Relaxed structures: Na2Ga2O2SSe

Biaxial strain was applied to Na2Ga2O2SSe in the (001) plane. Positive strain is tensile. Indices refer to the conventional cell of the ordered crystal (Pm). The atoms and the rest of the lattice relaxed, so that the only stress is the imposed one.

Na2Ga2O2SSe (Pm), -2% biaxial strain in the (001) plane, relaxed in r2SCAN:
{"group": "Pm", "cell": {"a": 5.534, "b": 3.66, "c": 7.382, "beta": 90.05}, "sites": [["Ga", "1b", 0.4225, 0.5, 0.8374], ["Ga", "1b", 0.9217, 0.5, 0.6016], ["Na", "1a", 0.0009, 0, 0.0004], ["Na", "1a", 0.5117, 0, 0.4277], ["O", "1b", 0.0873, 0.5, 0.8158], ["O", "1b", 0.5877, 0.5, 0.6225], ["S", "1a", 0.5101, 0, 0.0131], ["Se", "1a", 0.0185, 0, 0.4062]]}

Na2Ga2O2SSe (Pm), -2% biaxial strain in the (001) plane, relaxed in PBEsol:
{"group": "Pm", "cell": {"a": 5.533, "b": 3.651, "c": 7.397, "beta": 90.04}, "sites": [["Ga", "1b", 0.4242, 0.5, 0.1619], ["Ga", "1b", 0.9239, 0.5, 0.3991], ["Na", "1a", 0.5107, 0, 0.5701], ["Na", "1a", 0.9984, 0, 0.0016], ["O", "1b", 0.0878, 0.5, 0.1841], ["O", "1b", 0.5886, 0.5, 0.3776], ["S", "1a", 0.5085, 0, 0.9847], ["Se", "1a", 0.0181, 0, 0.5963]]}

Na2Ga2O2SSe (Pm), -1% biaxial strain in the (001) plane, relaxed in r2SCAN:
{"group": "Pm", "cell": {"a": 5.591, "b": 3.697, "c": 7.315, "beta": 90.07}, "sites": [["Ga", "1b", 0.421, 0.5, 0.837], ["Ga", "1b", 0.9202, 0.5, 0.6022], ["Na", "1a", 0.0007, 0, 0], ["Na", "1a", 0.5121, 0, 0.4271], ["O", "1b", 0.0886, 0.5, 0.8168], ["O", "1b", 0.5891, 0.5, 0.6218], ["S", "1a", 0.5098, 0, 0.0118], ["Se", "1a", 0.0188, 0, 0.4079]]}

Na2Ga2O2SSe (Pm), -1% biaxial strain in the (001) plane, relaxed in PBEsol:
{"group": "Pm", "cell": {"a": 5.589, "b": 3.688, "c": 7.331, "beta": 90.01}, "sites": [["Ga", "1b", 0.4227, 0.5, 0.1623], ["Ga", "1b", 0.9223, 0.5, 0.3985], ["Na", "1a", 0.5111, 0, 0.5707], ["Na", "1a", 0.9983, 0, 0.0019], ["O", "1b", 0.0891, 0.5, 0.183], ["O", "1b", 0.5899, 0.5, 0.3784], ["S", "1a", 0.5084, 0, 0.9861], ["Se", "1a", 0.0184, 0, 0.5944]]}

Na2Ga2O2SSe (Pm), +1% biaxial strain in the (001) plane, relaxed in r2SCAN:
{"group": "Pm", "cell": {"a": 5.704, "b": 3.772, "c": 7.188, "beta": 90.13}, "sites": [["Ga", "1b", 0.4185, 0.5, 0.8363], ["Ga", "1b", 0.9175, 0.5, 0.6032], ["Na", "1a", 0.0007, 0, 0.9986], ["Na", "1a", 0.5124, 0, 0.4269], ["O", "1b", 0.0915, 0.5, 0.8187], ["O", "1b", 0.5919, 0.5, 0.6206], ["S", "1a", 0.5091, 0, 0.0092], ["Se", "1a", 0.0186, 0, 0.4112]]}

Na2Ga2O2SSe (Pm), +1% biaxial strain in the (001) plane, relaxed in PBEsol:
{"group": "Pm", "cell": {"a": 5.702, "b": 3.763, "c": 7.198, "beta": 90.05}, "sites": [["Ga", "1b", 0.4199, 0.5, 0.8369], ["Ga", "1b", 0.9194, 0.5, 0.6026], ["Na", "1a", 0.5117, 0, 0.4284], ["Na", "1a", 0.9984, 0, 0.9971], ["O", "1b", 0.0917, 0.5, 0.8192], ["O", "1b", 0.5925, 0.5, 0.62], ["S", "1a", 0.508, 0, 0.0112], ["Se", "1a", 0.0187, 0, 0.4091]]}

Na2Ga2O2SSe (Pm), +2% biaxial strain in the (001) plane, relaxed in r2SCAN:
{"group": "Pm", "cell": {"a": 5.76, "b": 3.809, "c": 7.125, "beta": 90.15}, "sites": [["Ga", "1b", 0.4173, 0.5, 0.8359], ["Ga", "1b", 0.9163, 0.5, 0.6037], ["Na", "1a", 0.0009, 0, 0.9977], ["Na", "1a", 0.5126, 0, 0.4271], ["O", "1b", 0.0929, 0.5, 0.8194], ["O", "1b", 0.5934, 0.5, 0.6201], ["S", "1a", 0.5085, 0, 0.0079], ["Se", "1a", 0.0184, 0, 0.4129]]}

Na2Ga2O2SSe (Pm), +2% biaxial strain in the (001) plane, relaxed in PBEsol:
{"group": "Pm", "cell": {"a": 5.758, "b": 3.8, "c": 7.134, "beta": 90.08}, "sites": [["Ga", "1b", 0.4186, 0.5, 0.8366], ["Ga", "1b", 0.9181, 0.5, 0.6031], ["Na", "1a", 0.512, 0, 0.4285], ["Na", "1a", 0.9986, 0, 0.9964], ["O", "1b", 0.0931, 0.5, 0.8201], ["O", "1b", 0.5939, 0.5, 0.6195], ["S", "1a", 0.5076, 0, 0.0098], ["Se", "1a", 0.0185, 0, 0.4108]]}

Na2Ga2O2SSe (Pm), +2% biaxial strain in the (001) plane, other dimensions held, relaxed in r2SCAN:
{"group": "Pm", "cell": {"a": 5.76, "b": 3.809, "c": 7.251, "beta": 90.09}, "sites": [["Ga", "1b", 0.4182, 0.5, 0.8348], ["Ga", "1b", 0.9175, 0.5, 0.6043], ["Na", "1a", 0.0011, 0, 0.9963], ["Na", "1a", 0.5118, 0, 0.4305], ["O", "1b", 0.0936, 0.5, 0.8166], ["O", "1b", 0.5943, 0.5, 0.6224], ["S", "1a", 0.5072, 0, 0.0055], ["Se", "1a", 0.0166, 0, 0.4141]]}

Na2Ga2O2SSe (Pm), +2% biaxial strain in the (001) plane, other dimensions held, relaxed in PBEsol:
{"group": "Pm", "cell": {"a": 5.758, "b": 3.8, "c": 7.262, "beta": 90.03}, "sites": [["Ga", "1b", 0.4195, 0.5, 0.8353], ["Ga", "1b", 0.9193, 0.5, 0.6038], ["Na", "1a", 0.511, 0, 0.4321], ["Na", "1a", 0.999, 0, 0.9949], ["O", "1b", 0.0938, 0.5, 0.8172], ["O", "1b", 0.5948, 0.5, 0.6217], ["S", "1a", 0.5062, 0, 0.0073], ["Se", "1a", 0.0166, 0, 0.4122]]}
